Relaxed structures: CuScSe2

Films of CuScSe2 with (110) faces were cut to different thicknesses. Each has the bulk's composition, and bare surfaces. The in-plane lattice was held at the bulk's, and all atoms relaxed.

CuScSe2 (I-42d), relaxed in PBEsol (GPAW):
{"group": "I-42d", "cell": {"a": 5.672, "c": 11.744}, "sites": [["Cu", "4a", 0, 0, 0], ["Sc", "4b", 0, 0, 0.5], ["Se", "8d", 0.2273, 0.25, 0.125]]}

The (110) surface of CuScSe2 (I-42d), 4.0 Å film, relaxed in PBEsol (GPAW):
8
Lattice="7.1111 0.0001 0 -2.5872 6.6238 0 0 0 15.1874" pbc="T T F"
Se 4.227 2.151 6.62
Se -1.508 5.57 6.561
Sc 6.212 0.467 7.375
Cu -1.014 3.404 7.429
Sc 2.657 0.467 7.812
Cu 2.541 3.404 7.758
Se 0.671 2.151 8.567
Se 2.048 5.57 8.626

The (110) surface of CuScSe2 (I-42d), 6.0 Å film, relaxed in PBEsol (GPAW):
12
Lattice="7.1111 0.0001 0 -2.5872 6.6238 0 0 0 17.1927" pbc="T T F"
Se -1.233 6.242 6.503
Se 4.129 2.696 6.788
Cu -0.955 4.022 6.936
Sc 3.292 0.616 7.919
Se 0.298 2.555 8.324
Sc 7.042 0.047 8.596
Cu 2.539 3.123 8.596
Se 2.252 5.416 8.869
Sc 5.148 3.334 9.274
Cu 0.43 6.05 10.257
Se 3.515 1.797 10.405
Se -1.738 5.502 10.69

The (110) surface of CuScSe2 (I-42d), 8.0 Å film, relaxed in PBEsol (GPAW):
16
Lattice="7.1111 0.0001 0 -2.5872 6.6238 0 0 0 19.198" pbc="T T F"
Se -1.53 5.948 6.749
Se 4.065 2.05 6.794
Cu 5.553 3.736 7.508
Sc 2.747 0.542 8.327
Se 1.945 5.288 8.548
Cu 3.182 3.296 8.55
Se 0.204 2.452 8.681
Sc 4.192 6.495 8.77
Sc 5.486 3.183 10.428
Se -1.09 5.764 10.517
Cu 1.888 6.607 10.648
Se 3.238 1.976 10.65
Sc 1.454 3.854 10.871
Cu 6.847 0.425 11.69
Se -0.237 2.637 12.449
Se 2.772 5.361 12.404
